Sc7GaN8 (C2/m)

Sc7GaN8 was modelled from Sc7InN8 (C2/m; itself made from ScN by substitution) by replacing In by Ga.

The DFT code relaxed the cell in PBE, with the DFT code's soft PAW datasets, plane waves to 420 eV, Gaussian smearing of 0.02 eV. That geometry also served for the hybrid r2SCAN0 and r2SCAN. A copy was also relaxed with the machine-learned potential PET-OMat-S.

Computing times, on virtual CPUs of a shared Intel Xeon (Granite Rapids) server
Method | k-points | One run
PBE | 9×9×3 | 2.8 min on 1 CPU
r2SCAN | 9×9×3 | 83 s on 1 CPU
r2SCAN0 | 5×5×2 | 3.8 min on 4 CPUs
PET-OMat-S | n/a | under 1 s on 1 CPU
One run is the wall time to compute the 16-atom cell from scratch, at fixed geometry with those k-points, plus any analysis of its bands, orbitals and charges, which differs between methods.

The r2SCAN0 k-mesh misses a band edge, which was reached by a step of 0.18 eV along the PBE bands.

data_Sc7GaN8
_symmetry_space_group_name_H-M 'C2/m'
_symmetry_Int_Tables_number 12
_cell_length_a 10.498
_cell_length_b 3.174
_cell_length_c 11.001
_cell_angle_alpha 90
_cell_angle_beta 99.63
_cell_angle_gamma 90
loop_
_atom_site_label
_atom_site_fract_x
_atom_site_fract_y
_atom_site_fract_z
N1 0.1239 0 0.1892
N2 0.1271 0 0.6869
N3 0.3782 0 0.5602
N4 0.3746 0 0.0626
Sc1 0 0 0
Sc2 0.7496 0 0.1256
Sc3 0.4991 0 0.2529
Sc4 0.2499 0 0.3763
Ga1 0 0 0.5

Sc has 6 N at 2.23 to 2.27 Å; Ga has 6 N at 2.21 to 2.26 Å.

At 0 K, PET-OMat-S finds no imaginary vibration in a supercell of 64 atoms.

Property | Method and value
Band gap (eV) | PBE gives 0.24, r2SCAN0 gives 2.18, r2SCAN gives 0.61
Formation energy (eV/atom) | PBE gives −1.637, PET-OMat-S gives −1.712
Volume per atom (Å³) | PBE gives 11.29, PET-OMat-S gives 11.35
Bulk modulus (GPa) | PET-OMat-S gives 194
Harmonic-mean electron mass (m_e) | r2SCAN gives 0.302
Harmonic-mean hole mass (m_e) | r2SCAN gives 0.42